Relaxed structures: Au3Cu7

Films of Au3Cu7 with (100) faces were cut to different thicknesses. Each has the bulk's composition, and bare surfaces. Indices refer to the conventional cell of the ordered crystal (C2/m). On the cubic axes of the simpler crystal in which Cu and Au aren't told apart, (100) is of the type {110}. The in-plane lattice was held at the bulk's, and all atoms relaxed.

The (100) surface of Au3Cu7 (C2/m), 6.6 Å film, relaxed in r2SCAN:
10
Lattice="3.7627 0 0 0 5.3338 0 0 0 18.2937" pbc="T T F"
Au 1.881 1.414 6.557
Cu 1.881 4.081 6.595
Cu 0 0.067 7.784
Cu 0 2.761 7.784
Cu 1.881 1.414 9.147
Au 1.881 4.081 9.147
Cu 0 0.067 10.51
Cu 0 2.761 10.51
Au 1.881 1.414 11.736
Cu 1.881 4.081 11.699

The (100) surface of Au3Cu7 (C2/m), 6.6 Å film, relaxed in PBEsol:
10
Lattice="3.7378 0 0 0 5.2984 0 0 0 18.2937" pbc="T T F"
Au 1.869 1.404 6.573
Cu 1.869 4.054 6.605
Cu 0 0.068 7.796
Cu 0 2.74 7.796
Cu 1.869 1.404 9.147
Au 1.869 4.054 9.147
Cu 0 0.068 10.498
Cu 0 2.741 10.498
Au 1.869 1.404 11.721
Cu 1.869 4.053 11.689

The (100) surface of Au3Cu7 (C2/m), 13.3 Å film, relaxed in r2SCAN:
20
Lattice="3.7627 0 0 0 5.3338 0 0 0 24.92" pbc="T T F"
Au 1.881 1.395 6.543
Cu 1.881 4.063 6.595
Cu 0 0.044 7.764
Cu 0 2.748 7.766
Cu 1.881 1.39 9.132
Au 1.881 4.062 9.168
Cu 0 0.064 10.445
Cu 0 2.714 10.413
Au 1.881 1.377 11.739
Cu 1.881 4.11 11.805
Cu 0 0.131 13.115
Au 0 2.864 13.18
Cu 1.881 1.527 14.507
Cu 1.881 4.177 14.475
Au 0 0.179 15.752
Cu 0 2.851 15.788
Cu 1.881 1.493 17.154
Cu 1.881 4.197 17.156
Cu 0 0.178 18.325
Au 0 2.846 18.377

The (100) surface of Au3Cu7 (C2/m), 13.3 Å film, relaxed in PBEsol:
20
Lattice="3.7378 0 0 0 5.2984 0 0 0 24.92" pbc="T T F"
Au 1.869 1.39 6.573
Cu 1.869 4.04 6.621
Cu 0 0.051 7.792
Cu 0 2.731 7.794
Cu 1.869 1.387 9.149
Au 1.869 4.041 9.182
Cu 0 2.704 10.427
Cu 0 0.067 10.458
Au 1.869 1.374 11.744
Cu 1.869 4.084 11.807
Cu 0 0.129 13.113
Au 0 2.839 13.176
Cu 1.869 1.509 14.493
Cu 1.869 4.146 14.462
Au 0 0.172 15.738
Cu 0 2.826 15.771
Cu 1.869 1.482 17.126
Cu 1.869 4.162 17.128
Cu 0 0.173 18.299
Au 0 2.823 18.347

The (100) surface of Au3Cu7 (C2/m), 19.9 Å film, relaxed in r2SCAN:
30
Lattice="3.7627 0 0 0 5.3338 0 0 0 31.5462" pbc="T T F"
Au 1.881 1.39 6.534
Cu 1.881 4.055 6.587
Cu 0 0.037 7.757
Cu 0 2.742 7.761
Cu 1.881 1.382 9.113
Au 1.881 4.055 9.154
Cu 0 0.053 10.435
Cu 0 2.707 10.401
Au 1.881 1.365 11.715
Cu 1.881 4.096 11.784
Cu 0 0.122 13.112
Au 0 2.852 13.171
Cu 1.881 1.497 14.48
Cu 1.881 4.174 14.452
Au 0 0.161 15.773
Cu 0 2.827 15.773
Cu 1.881 1.481 17.094
Cu 1.881 4.158 17.066
Cu 0 0.199 18.434
Au 0 2.803 18.375
Cu 1.881 1.559 19.762
Au 1.881 4.29 19.831
Cu 0 0.268 21.111
Cu 0 2.948 21.145
Au 1.881 1.6 22.392
Cu 1.881 4.273 22.433
Cu 0 0.284 23.79
Cu 0 2.913 23.785
Cu 1.881 1.599 24.959
Au 1.881 4.265 25.012

The (100) surface of Au3Cu7 (C2/m), 19.9 Å film, relaxed in PBEsol:
30
Lattice="3.7378 0 0 0 5.2984 0 0 0 31.5462" pbc="T T F"
Au 1.869 1.385 6.582
Cu 1.869 4.032 6.629
Cu 0 0.044 7.801
Cu 0 2.725 7.806
Cu 1.869 1.379 9.149
Au 1.869 4.034 9.186
Cu 0 2.698 10.432
Cu 0 0.057 10.465
Au 1.869 1.364 11.739
Cu 1.869 4.072 11.804
Cu 0 0.121 13.126
Au 0 2.829 13.182
Cu 1.869 1.485 14.484
Cu 1.869 4.146 14.456
Au 0 0.159 15.773
Cu 0 2.809 15.773
Cu 1.869 1.471 17.09
Cu 1.869 4.132 17.062
Cu 0 0.197 18.421
Au 0 2.788 18.364
Cu 1.869 1.545 19.742
Au 1.869 4.253 19.808
Cu 0 0.262 21.081
Cu 0 2.92 21.114
Au 1.869 1.583 22.36
Cu 1.869 4.239 22.397
Cu 0 0.275 23.745
Cu 0 2.892 23.74
Cu 1.869 1.585 24.917
Au 1.869 4.233 24.964
